Relaxed structures: Hf3NbMn8

One point defect at a time was put into Hf3NbMn8: Mn vacancy (site 1 of 4); Mn vacancy (site 3 of 4). The perfect cell has 36 atoms. Its lattice was held, and the atoms relaxed.

Hf3NbMn8 (R3m), spin-polarized, relaxed in PBEsol:
{"group": "R3m", "cell": {"a": 4.845, "c": 23.711}, "sites": [["Hf", "3a", 0, 0, 0.4985], ["Hf", "3a", 0, 0, 0.8743], ["Hf", "3a", 0, 0, 0.9999], ["Mn", "3a", 0, 0, 0.1866], ["Mn", "3a", 0, 0, 0.6869], ["Mn", "9b", 0.0004, 0.5002, 0.9374], ["Mn", "9b", 0.1668, 0.3336, 0.7693], ["Nb", "3a", 0, 0, 0.3741]]}

A neutral Mn vacancy (site 1 of 4) in Hf3NbMn8 (R3m), 36-atom cell, spin-polarized, relaxed in PBEsol:
35
Lattice="2.4225 1.3986 7.9037 -7.2676 -4.1959 0 7.2676 -4.1959 0" pbc="T T T"
Mn -4.844 -2.799 0.468
Mn 4.844 -2.796 0.468
Nb 0 -5.647 0.992
Nb 4.799 -5.568 0.992
Nb 2.466 -1.373 0.99
Mn -2.407 -5.582 2.434
Mn 2.407 -5.58 2.436
Mn -6.057 -3.514 2.435
Mn -3.616 -3.489 2.434
Mn -1.166 -3.471 2.385
Mn 1.167 -3.473 2.386
Mn 3.618 -3.488 2.435
Mn 6.061 -3.518 2.436
Mn -0.001 -1.449 2.386
Hf 0 -5.602 3.929
Hf 4.839 -5.591 3.929
Hf 2.429 -1.395 3.92
Mn -2.418 -4.193 4.416
Mn 2.416 -4.189 4.418
Mn 0.003 -0.009 4.418
Hf 2.422 -6.989 4.925
Hf -0.003 -2.799 4.913
Hf 4.848 -2.799 4.925
Mn -1.225 -4.888 6.426
Mn 1.219 -4.885 6.427
Mn 3.617 -4.882 6.426
Mn -2.423 -2.813 6.426
Mn 2.42 -2.75 6.44
Mn 7.27 -2.818 6.426
Mn -1.198 -0.698 6.427
Mn 1.251 -0.725 6.44
Mn 3.598 -0.72 6.441
Hf 0.035 -2.777 7.894
Hf 4.812 -2.779 7.898
Hf 2.422 1.361 7.898

A neutral Mn vacancy (site 1 of 4) in Hf3NbMn8 (R3m), 36-atom cell, spin-polarized, relaxed in r2SCAN (doubtful):
35
Lattice="2.4548 1.4173 8.1448 -7.3643 -4.2518 0 7.3643 -4.2518 0" pbc="T T T"
Hf -7.315 -4.273 0.008
Hf 2.462 -4.198 0.008
Mn 2.425 -7.02 0.486
Mn 4.952 -2.893 0.486
Nb -0.062 -5.702 0.983
Nb -2.514 -1.454 0.983
Nb 2.559 -1.357 1.012
Mn 1.22 -3.562 2.398
Mn -1.211 -3.533 2.416
Mn -0.02 -1.414 2.398
Mn 1.202 -7.728 2.524
Mn 2.449 -5.656 2.516
Mn 3.727 -3.598 2.524
Mn 6.145 -3.555 2.516
Mn -2.411 -5.69 2.563
Mn -3.679 -3.495 2.563
Hf 0.026 -5.639 4.035
Hf -2.416 -1.41 4.035
Hf 2.425 -1.434 4.007
Mn -2.452 -4.25 4.552
Mn 2.47 -4.281 4.567
Mn 7.346 -4.224 4.567
Hf -4.937 -2.87 5.085
Hf 0.026 -2.82 5.108
Hf 4.865 -2.841 5.085
Mn -1.224 -4.999 6.561
Mn 1.254 -5.022 6.613
Mn 3.68 -4.962 6.614
Mn 6.097 -4.907 6.613
Mn -2.487 -2.813 6.561
Mn 7.362 -2.836 6.614
Mn 2.476 -2.849 6.721
Mn 1.225 -0.683 6.721
Mn 3.669 -0.716 6.664
Hf -0.057 -2.867 8.131

A neutral Mn vacancy (site 3 of 4) in Hf3NbMn8 (R3m), 36-atom cell, spin-polarized, relaxed in PBEsol:
35
Lattice="2.4225 1.3986 7.9037 -7.2676 -4.1959 0 7.2676 -4.1959 0" pbc="T T T"
Mn 4.841 -2.789 0.429
Mn -4.847 -2.799 0.463
Mn 0 -2.799 0.467
Nb 0.015 -5.579 0.968
Nb -2.428 -1.422 0.968
Nb 2.398 -1.381 0.975
Mn 1.206 -7.689 2.435
Mn -2.42 -5.598 2.431
Mn 2.425 -5.587 2.43
Mn -3.629 -3.505 2.439
Mn -1.22 -3.507 2.442
Mn 1.216 -3.498 2.434
Mn 3.645 -3.489 2.423
Mn 6.052 -3.491 2.427
Mn -0.006 -1.402 2.437
Hf 0.009 -5.601 3.912
Hf 4.847 -5.587 3.917
Hf 2.417 -1.404 3.915
Mn 2.417 -4.196 4.439
Mn 7.267 -4.186 4.443
Mn -2.43 -4.198 4.47
Hf -4.842 -2.798 4.916
Hf -0.009 -2.791 4.92
Hf 4.835 -2.795 4.916
Mn 1.184 -4.917 6.436
Mn 3.635 -4.895 6.422
Mn -2.419 -2.856 6.415
Mn 2.425 -2.795 6.417
Mn 7.274 -2.758 6.437
Mn -1.212 -0.701 6.419
Mn 1.211 -0.699 6.423
Mn 3.683 -0.677 6.414
Hf 0.002 -2.816 7.901
Hf 4.863 -2.787 7.897
Hf 9.68 -2.793 7.903

A neutral Mn vacancy (site 3 of 4) in Hf3NbMn8 (R3m), 36-atom cell, spin-polarized, relaxed in r2SCAN (doubtful):
35
Lattice="2.4548 1.4173 8.1448 -7.3643 -4.2518 0 7.3643 -4.2518 0" pbc="T T T"
Hf -2.497 -4.216 0.042
Hf 2.405 -4.242 0.045
Hf 7.33 -4.23 0.046
Mn 2.416 -7.064 0.514
Mn -0.055 -2.806 0.507
Mn 4.814 -2.792 0.45
Nb 4.867 -5.653 1.046
Nb -0.036 -5.641 1.031
Nb 2.404 -1.391 1.094
Mn -2.459 -5.66 2.507
Mn 2.474 -5.669 2.515
Mn -6.127 -3.556 2.516
Mn 3.687 -3.554 2.516
Mn -3.671 -3.536 2.528
Mn -1.241 -3.539 2.505
Mn 1.231 -3.541 2.518
Mn 6.116 -3.548 2.494
Mn -0.001 -1.419 2.517
Hf 0.043 -5.695 3.951
Hf -2.415 -1.431 4.011
Hf 2.489 -1.441 4.027
Mn -2.424 -4.263 4.535
Mn 2.51 -4.282 4.533
Mn 0.043 -0.021 4.525
Hf 0.036 -2.852 5.036
Hf 4.951 -2.855 5.033
Hf -4.884 -2.849 5.036
Mn 1.211 -4.975 6.577
Mn 3.679 -4.972 6.604
Mn -2.43 -2.874 6.635
Mn 2.459 -2.843 6.618
Mn 7.371 -2.818 6.582
Mn -1.219 -0.706 6.618
Mn 1.232 -0.697 6.612
Mn 3.74 -0.71 6.645
